Relaxed structures: Pd2AgSn

In Pd2AgSn, one Pd atom in 16 was replaced by Zn or Au. All runs used one cell of 32 atoms, in which the atoms and the lattice relaxed.

Zn substituting for Pd in Pd2AgSn (P4/mmm), 1 in 16, relaxed in PBEsol:
{"group": "Immm", "cell": {"a": 8.336, "b": 8.405, "c": 14.985}, "sites": [["Ag", "8m", 0.2423, 0, 0.1239], ["Ag", "8m", 0.2491, 0, 0.3758], ["Pd", "2b", 0, 0.5, 0.5], ["Pd", "2c", 0, 0, 0.5], ["Pd", "2d", 0, 0.5, 0], ["Pd", "4i", 0, 0, 0.2522], ["Pd", "4j", 0, 0.5, 0.2557], ["Pd", "8k", 0.25, 0.25, 0.25], ["Pd", "8n", 0.2374, 0.2459, 0], ["Sn", "8l", 0, 0.2494, 0.3781], ["Sn", "8l", 0, 0.2589, 0.131], ["Zn", "2a", 0, 0, 0]]}

Zn substituting for Pd in Pd2AgSn (P4/mmm), 1 in 16, relaxed in r2SCAN:
{"group": "Immm", "cell": {"a": 8.587, "b": 8.676, "c": 14.475}, "sites": [["Ag", "8m", 0.2399, 0.5, 0.3774], ["Ag", "8m", 0.2491, 0, 0.3748], ["Pd", "2a", 0, 0, 0], ["Pd", "2c", 0, 0, 0.5], ["Pd", "2d", 0, 0.5, 0], ["Pd", "4i", 0, 0, 0.2408], ["Pd", "4j", 0, 0.5, 0.247], ["Pd", "8k", 0.25, 0.25, 0.25], ["Pd", "8n", 0.2397, 0.2512, 0.5], ["Sn", "8l", 0, 0.2402, 0.3688], ["Sn", "8l", 0, 0.2512, 0.1219], ["Zn", "2b", 0, 0.5, 0.5]]}

Au substituting for Pd in Pd2AgSn (P4/mmm), 1 in 16, relaxed in PBEsol:
{"group": "Immm", "cell": {"a": 8.362, "b": 8.394, "c": 15.015}, "sites": [["Ag", "8m", 0.2493, 0.5, 0.125], ["Ag", "8m", 0.2494, 0.5, 0.3744], ["Au", "2b", 0, 0.5, 0.5], ["Pd", "2a", 0, 0, 0], ["Pd", "2c", 0, 0, 0.5], ["Pd", "2d", 0, 0.5, 0], ["Pd", "4i", 0, 0, 0.2471], ["Pd", "4j", 0, 0.5, 0.2494], ["Pd", "8k", 0.25, 0.25, 0.25], ["Pd", "8n", 0.2471, 0.2503, 0.5], ["Sn", "8l", 0, 0.2436, 0.3715], ["Sn", "8l", 0, 0.2509, 0.1237]]}

Au substituting for Pd in Pd2AgSn (P4/mmm), 1 in 16, relaxed in r2SCAN (doubtful: it relaxed to a cell whose proportions differ from the given one's by over 8%):
{"group": "Immm", "cell": {"a": 8.743, "b": 8.781, "c": 14.147}, "sites": [["Ag", "8m", 0.249, 0.5, 0.3746], ["Ag", "8m", 0.2493, 0, 0.3745], ["Au", "2b", 0, 0.5, 0.5], ["Pd", "2a", 0, 0, 0], ["Pd", "2c", 0, 0, 0.5], ["Pd", "2d", 0, 0.5, 0], ["Pd", "4i", 0, 0, 0.2455], ["Pd", "4j", 0, 0.5, 0.2486], ["Pd", "8k", 0.25, 0.25, 0.25], ["Pd", "8n", 0.2489, 0.2489, 0.5], ["Sn", "8l", 0, 0.2436, 0.3717], ["Sn", "8l", 0, 0.251, 0.1238]]}
